Relaxed structures: InGeO3

In InGeO3, every Ge atom was replaced by Si or Sn. Each began in the structure of InGeO3, and the atoms and the lattice relaxed within its symmetry.

InGeO3 (P-31m), relaxed in r2SCAN (VASP):
{"group": "P-31m", "cell": {"a": 5.327, "c": 5.962}, "sites": [["Ge", "2e", 0, 0, 0.2969], ["In", "2c", "1/3", "2/3", 0], ["O", "6k", 0, 0.3171, 0.1975]]}

InGeO3 (P-31m), relaxed in PBEsol (VASP):
{"group": "P-31m", "cell": {"a": 5.332, "c": 5.948}, "sites": [["Ge", "2e", 0, 0, 0.2955], ["In", "2c", "1/3", "2/3", 0], ["O", "6k", 0, 0.3187, 0.1987]]}

InGeO3 (P-31m), relaxed in LAK (VASP):
{"group": "P-31m", "cell": {"a": 5.361, "c": 6.013}, "sites": [["Ge", "2e", 0, 0, 0.2975], ["In", "2c", "1/3", "2/3", 0], ["O", "6k", 0, 0.3155, 0.1962]]}

InSiO3 (P-31m), relaxed in PBEsol (VASP):
{"group": "P-31m", "cell": {"a": 5.216, "c": 5.763}, "sites": [["In", "2c", "1/3", "2/3", 0], ["O", "6k", 0, 0.3039, 0.2054], ["Si", "2e", 0, 0, 0.2972]]}

InSiO3 (P-31m), relaxed in LAK (VASP):
{"group": "P-31m", "cell": {"a": 5.235, "c": 5.784}, "sites": [["In", "2c", "1/3", "2/3", 0], ["O", "6k", 0, 0.2999, 0.2044], ["Si", "2e", 0, 0, 0.299]]}

InSnO3 (P-31m), relaxed in LAK (VASP):
{"group": "P-31m", "cell": {"a": 5.535, "c": 6.668}, "sites": [["In", "2c", "1/3", "2/3", 0], ["O", "6k", 0, 0.3351, 0.1759], ["Sn", "2e", 0, 0, 0.2868]]}

InSiO3 (P-31m), held on the lattice of InGeO3, relaxed in r2SCAN (VASP):
{"group": "P-31m", "cell": {"a": 5.327, "c": 5.962}, "sites": [["In", "2c", "1/3", "2/3", 0], ["O", "6k", 0, 0.2974, 0.1983], ["Si", "2e", 0, 0, 0.2934]]}

InSiO3 (P-31m), held on the lattice of InGeO3, relaxed in PBEsol (VASP):
{"group": "P-31m", "cell": {"a": 5.332, "c": 5.948}, "sites": [["In", "2c", "1/3", "2/3", 0], ["O", "6k", 0, 0.2993, 0.199], ["Si", "2e", 0, 0, 0.2923]]}

InSiO3 (P-31m), held on the lattice of InGeO3, relaxed in LAK (VASP):
{"group": "P-31m", "cell": {"a": 5.361, "c": 6.013}, "sites": [["In", "2c", "1/3", "2/3", 0], ["O", "6k", 0, 0.2951, 0.1976], ["Si", "2e", 0, 0, 0.2937]]}

InSiO3 (P-31m), held on the lattice of InGeO3, relaxed in HSE06 (VASP):
{"group": "P-31m", "cell": {"a": 5.316, "c": 5.962}, "sites": [["In", "2c", "1/3", "2/3", 0], ["O", "6k", 0, 0.2974, 0.1973], ["Si", "2e", 0, 0, 0.2927]]}
